Computed properties of Nb2VSi6 (C222)

The starting structure is that of NbSi2 (P6_222), with 1/3 of the Nb replaced by V in one ordered arrangement.

Method
PBEsol: plane-wave DFT, gave the structure
PET-OMat-S: machine-learned potential, relaxed for itself

Computing times, on virtual CPUs of a shared Intel Xeon (Granite Rapids) server
Method | k-points | One run
PBEsol | 8×8×5 | 68 s on 1 CPU
r2SCAN | 8×8×5 | 37 s on 1 CPU
PET-OMat-S | n/a | 1 s on 1 CPU
One run is the wall time to compute the 9-atom cell from scratch, at fixed geometry with those k-points, plus any analysis of its bands, orbitals and charges, which differs between methods.

The density of states is a broadened average over interpolated bands, and can be 20% or more from the value at the Fermi level itself.

Properties
Formation energy (eV/atom): PBEsol gives −0.618, PET-OMat-S gives −0.499
Volume per atom (Å³): PBEsol gives 13.80, PET-OMat-S gives 14.19
Bulk modulus (GPa): PBEsol gives 186, PET-OMat-S gives 171
Density of states at E_F (states/eV per atom): PBEsol gives 0.45
Shear modulus (GPa): PBEsol gives 148, PET-OMat-S gives 123
Highest phonon at Γ (cm⁻¹): PBEsol gives 424, PET-OMat-S gives 416

It has no band gap in PBEsol, and the states at the Fermi level are mainly Nb d and V d.

Stability
At 0 K, PBEsol finds no imaginary vibration at the zone centre.

Structure
The crystal is orthorhombic (C222). Its primitive cell in JSON:
{"lattice_angstrom": [[2.3378, -4.0937, 0.0], [2.3378, 4.0937, 0.0], [0.0, 0.0, 6.4866]], "species": ["Si", "Si", "Si", "Si", "Si", "Si", "V", "Nb", "Nb"], "fractional": [[0.8335, 0.6775, 0.173], [0.1591, 0.8409, 0.5], [0.6775, 0.8335, 0.827], [0.1665, 0.3225, 0.173], [0.8409, 0.1591, 0.5], [0.3225, 0.1665, 0.827], [0.5, 0.5, 0.5], [0.0, 0.5, 0.8348], [0.5, 0.0, 0.1652]]}